Relaxed structures: Ga8P7As

In Ga8P7As, every Ga atom was replaced by Al or In. Each began in the structure of Ga8P7As, and the atoms and the lattice relaxed within its symmetry.

Ga8P7As (R3), relaxed in PBE (GPAW):
{"group": "R3", "cell": {"a": 9.651, "c": 11.8}, "sites": [["As", "3a", 0, 0, 0.1368], ["Ga", "3a", 0, 0, 0.3435], ["Ga", "3a", 0, 0, 0.6593], ["Ga", "9b", 0.047, 0.7664, 0.1126], ["Ga", "9b", 0.1047, 0.3945, 0.5541], ["P", "3a", 0, 0, 0.8595], ["P", "9b", 0.0224, 0.7632, 0.6193], ["P", "9b", 0.0935, 0.4077, 0.0477]]}

Ga8P7As (R3), relaxed in optB88-vdW (CP2K):
{"group": "R3", "cell": {"a": 9.658, "c": 11.803}, "sites": [["As", "3a", 0, 0, 0.1375], ["Ga", "3a", 0, 0, 0.3433], ["Ga", "3a", 0, 0, 0.6589], ["Ga", "9b", 0.0473, 0.7662, 0.1122], ["Ga", "9b", 0.1049, 0.3947, 0.5543], ["P", "3a", 0, 0, 0.8586], ["P", "9b", 0.0235, 0.7637, 0.6191], ["P", "9b", 0.0941, 0.4072, 0.0483]]}

Al8P7As (R3), relaxed in PBE (GPAW):
{"group": "R3", "cell": {"a": 9.577, "c": 11.745}, "sites": [["Al", "3a", 0, 0, 0.3416], ["Al", "3a", 0, 0, 0.6553], ["Al", "9b", 0.0425, 0.2717, 0.1125], ["Al", "9b", 0.099, 0.7133, 0.5542], ["As", "3a", 0, 0, 0.8614], ["P", "3a", 0, 0, 0.1425], ["P", "9b", 0.0201, 0.2596, 0.6184], ["P", "9b", 0.0971, 0.6905, 0.048]]}

Al8P7As (R3), relaxed in optB88-vdW (CP2K):
{"group": "R3", "cell": {"a": 9.597, "c": 11.762}, "sites": [["Al", "3a", 0, 0, 0.3415], ["Al", "3a", 0, 0, 0.6557], ["Al", "9b", 0.0427, 0.2719, 0.1126], ["Al", "9b", 0.099, 0.7129, 0.554], ["As", "3a", 0, 0, 0.8605], ["P", "3a", 0, 0, 0.1436], ["P", "9b", 0.0222, 0.2605, 0.6181], ["P", "9b", 0.0978, 0.692, 0.0482]]}

In8P7As (R3), relaxed in PBE (GPAW):
{"group": "R3", "cell": {"a": 10.343, "c": 12.631}, "sites": [["As", "3a", 0, 0, 0.1348], ["In", "3a", 0, 0, 0.3427], ["In", "3a", 0, 0, 0.6586], ["In", "9b", 0.046, 0.7658, 0.1132], ["In", "9b", 0.104, 0.3955, 0.554], ["P", "3a", 0, 0, 0.8604], ["P", "9b", 0.0225, 0.7633, 0.6196], ["P", "9b", 0.0934, 0.4082, 0.0476]]}

In8P7As (R3), relaxed in optB88-vdW (CP2K):
{"group": "R3", "cell": {"a": 10.413, "c": 12.715}, "sites": [["As", "3a", 0, 0, 0.1356], ["In", "3a", 0, 0, 0.3437], ["In", "3a", 0, 0, 0.6574], ["In", "9b", 0.0448, 0.7652, 0.1137], ["In", "9b", 0.1034, 0.3962, 0.5535], ["P", "3a", 0, 0, 0.8595], ["P", "9b", 0.0236, 0.7638, 0.6195], ["P", "9b", 0.0939, 0.4076, 0.0478]]}

Al8P7As (R3), held on the lattice of Ga8P7As, relaxed in PBEsol (VASP):
{"group": "R3", "cell": {"a": 9.452, "c": 11.563}, "sites": [["Al", "3a", 0, 0, 0.3457], ["Al", "3a", 0, 0, 0.6576], ["Al", "9b", 0.0463, 0.7659, 0.1128], ["Al", "9b", 0.104, 0.3957, 0.5538], ["As", "3a", 0, 0, 0.1376], ["P", "3a", 0, 0, 0.8587], ["P", "9b", 0.0225, 0.7631, 0.6192], ["P", "9b", 0.0929, 0.4081, 0.0476]]}

Al8P7As (R3), held on the lattice of Ga8P7As, relaxed in PBE (GPAW):
{"group": "R3", "cell": {"a": 9.651, "c": 11.8}, "sites": [["Al", "3a", 0, 0, 0.3444], ["Al", "3a", 0, 0, 0.6588], ["Al", "9b", 0.0471, 0.7661, 0.1124], ["Al", "9b", 0.1046, 0.3946, 0.5542], ["As", "3a", 0, 0, 0.1388], ["P", "3a", 0, 0, 0.8574], ["P", "9b", 0.0243, 0.7641, 0.6187], ["P", "9b", 0.0944, 0.4068, 0.0482]]}

Al8P7As (R3), held on the lattice of Ga8P7As, relaxed in optB88-vdW (CP2K):
{"group": "R3", "cell": {"a": 9.658, "c": 11.803}, "sites": [["Al", "3a", 0, 0, 0.344], ["Al", "3a", 0, 0, 0.6587], ["Al", "9b", 0.0467, 0.766, 0.1126], ["Al", "9b", 0.1045, 0.3946, 0.5541], ["As", "3a", 0, 0, 0.1396], ["P", "3a", 0, 0, 0.8563], ["P", "9b", 0.0258, 0.7648, 0.6184], ["P", "9b", 0.0955, 0.406, 0.0486]]}
